Relaxed structures: TiMoS2Se2

Biaxial strain was applied to TiMoS2Se2 in the (0001) plane. Positive strain is tensile. The atoms and the rest of the lattice relaxed, so that the only stress is the imposed one.

TiMoS2Se2 (P3m1), +1.5% biaxial strain in the (0001) plane, relaxed in rVV10:
{"group": "P3m1", "cell": {"a": 3.413, "c": 12.481}, "sites": [["Mo", "1b", "1/3", "2/3", 0.7383], ["S", "1a", 0, 0, 0.6187], ["S", "1b", "1/3", "2/3", 0.3785], ["Se", "1a", 0, 0, 0.8734], ["Se", "1b", "1/3", "2/3", 0.1266], ["Ti", "1a", 0, 0, 0.2643]]}

TiMoS2Se2 (P3m1), +3% biaxial strain in the (0001) plane, relaxed in rVV10:
{"group": "P3m1", "cell": {"a": 3.463, "c": 12.382}, "sites": [["Mo", "1b", "1/3", "2/3", 0.7381], ["S", "1a", 0, 0, 0.6189], ["S", "1b", "1/3", "2/3", 0.3784], ["Se", "1a", 0, 0, 0.8732], ["Se", "1b", "1/3", "2/3", 0.1267], ["Ti", "1a", 0, 0, 0.2647]]}

TiMoS2Se2 (P3m1), +4.5% biaxial strain in the (0001) plane, relaxed in rVV10:
{"group": "P3m1", "cell": {"a": 3.514, "c": 12.277}, "sites": [["Mo", "1b", "1/3", "2/3", 0.7382], ["S", "1a", 0, 0, 0.6191], ["S", "1b", "1/3", "2/3", 0.378], ["Se", "1a", 0, 0, 0.8734], ["Se", "1b", "1/3", "2/3", 0.1264], ["Ti", "1a", 0, 0, 0.2649]]}

TiMoS2Se2 (P3m1), +4.5% biaxial strain in the (0001) plane, other dimensions held, relaxed in rVV10:
{"group": "P3m1", "cell": {"a": 3.514, "c": 12.573}, "sites": [["Mo", "1b", "1/3", "2/3", 0.7386], ["S", "1a", 0, 0, 0.6219], ["S", "1b", "1/3", "2/3", 0.3754], ["Se", "1a", 0, 0, 0.8708], ["Se", "1b", "1/3", "2/3", 0.1288], ["Ti", "1a", 0, 0, 0.2645]]}
